Crystal record: FeCoSn2 (P6/mmm)

The starting structure is that of CoSn (P6/mmm), with half of the Co replaced by Fe in one ordered arrangement.

The geometry is from PBEsol (VASP, 500 eV cutoff) under symmetry constraints. Single-point runs followed with r2SCAN (VASP). Values from the machine-learned potential MACE-MPA-0 follow a separate relaxation.

Computing times, on virtual CPUs of a shared server
Method | k-points | One run
PBEsol (VASP) | 7×7×4 | 2.7 min on 12 CPUs
r2SCAN (VASP) | 7×7×4 | 31 min on 12 CPUs
MACE-MPA-0 | n/a | under 1 s on 1 CPU
One run is the wall time to compute the 12-atom cell from scratch, at fixed geometry with those k-points, plus any analysis of its bands, orbitals and charges, which differs between methods.

The density of states is a broadened average over interpolated bands, and can be 20% or more from the value at the Fermi level itself. Bulk FeCoSn2 was computed with parallel spins. At its relaxed geometry under PBEsol, one antiparallel start ends about 170 meV per magnetic atom higher, and no other order was tried.

The crystal is hexagonal (P6/mmm). Its primitive cell in fractional coordinates:
a, b, c = 5.208, 5.208, 8.564 Å; α, β, γ = 90°, 90°, 120°
Fe 0 0.5 0.5
Fe 0.5 0.5 0.5
Fe 0.5 0 0.5
Co 0 0.5 0
Co 0.5 0.5 0
Co 0.5 0 0
Sn 0.6667 0.3333 0.2427
Sn 0.3333 0.6667 0.2427
Sn 0 0 0
Sn 0.6667 0.3333 0.7573
Sn 0.3333 0.6667 0.7573
Sn 0 0 0.5

Property | Method and value
Formation energy (eV/atom) | PBEsol gives −0.127, MACE-MPA-0 gives −0.069
Spin moment per atom (μB) | PBEsol gives 0.41, r2SCAN gives 0.51
Volume per atom (Å³) | PBEsol gives 16.76, MACE-MPA-0 gives 17.38
Bulk modulus (GPa) | MACE-MPA-0 gives 122
Density of states within 0.4 eV of E_F (states/eV per atom) | PBEsol gives 0.87, r2SCAN gives 0.58

It has no band gap in PBEsol, and the states at the Fermi level are mainly Fe d and Co d.

At 0 K, MACE-MPA-0 finds no imaginary vibration in a supercell of 48 atoms.